Trigonal Cs2Rb2IrCuC4 from first principles

This crystal was built from Rb4IrCuC4 (P-3m1; itself made from Cs2PtC2 by substitution) by replacing 50% of the Rb by Cs in an ordered pattern.

The geometry is from PBEsol (VASP, 520 eV cutoff) under symmetry constraints. Single-point runs followed with the hybrid HSE03 (VASP). Values from the machine-learned potential MACE-MPA-0 follow a separate relaxation.

Computing times, on virtual CPUs of a shared server
Method | k-points | One run
PBEsol (VASP) | 5×5×3 | not given
r2SCAN (Quantum ESPRESSO) | 5×5×3 | 11 min on 6 CPUs
HSE03 (VASP) | 3×3×2 | not given
MACE-MPA-0 | n/a | under 1 s on 1 CPU
One run is the wall time to compute the 10-atom cell from scratch, at fixed geometry with those k-points, plus any analysis of its bands, orbitals and charges, which differs between methods.

The HSE03 k-mesh misses a band edge, which was reached by a step of 0.16 eV along the PBEsol bands. Spin-orbit coupling is left out of the properties listed below, though the crystal holds Ir. The formation energy's elemental references include diamond-cubic C.

Property | Method and value
Band gap (eV) | PBEsol gives 0.83, HSE03 gives 1.25
Formation energy (eV/atom) | PBEsol gives 0.229, MACE-MPA-0 gives 0.102
Volume per atom (Å³) | PBEsol gives 26.68, MACE-MPA-0 gives 27.37
Bulk modulus (GPa) | MACE-MPA-0 gives 30
Harmonic-mean electron mass (m_e) | PBEsol gives 0.394
Harmonic-mean hole mass (m_e) | PBEsol gives 0.64

In PBEsol the gap is direct; the valence edge is mainly Ir d and C p.

At 0 K, MACE-MPA-0 finds no imaginary vibration in a supercell of 40 atoms. In PBEsol it is unstable against its elements.

The crystal is trigonal (P3m1). Its primitive cell in extended XYZ format, in Å:
10
Lattice="5.5174 0 0 -2.7587 4.7782 0 0 0 10.1191" pbc="T T T"
C 0 0 1.764
C 0 0 3.048
C 0 0 6.958
C 0 0 8.241
Cu 0 0 10.068
Rb 0 3.185 1.891
Rb 0 3.185 6.3
Cs 2.759 1.593 3.906
Cs 2.759 1.593 8.475
Ir 0 0 5.004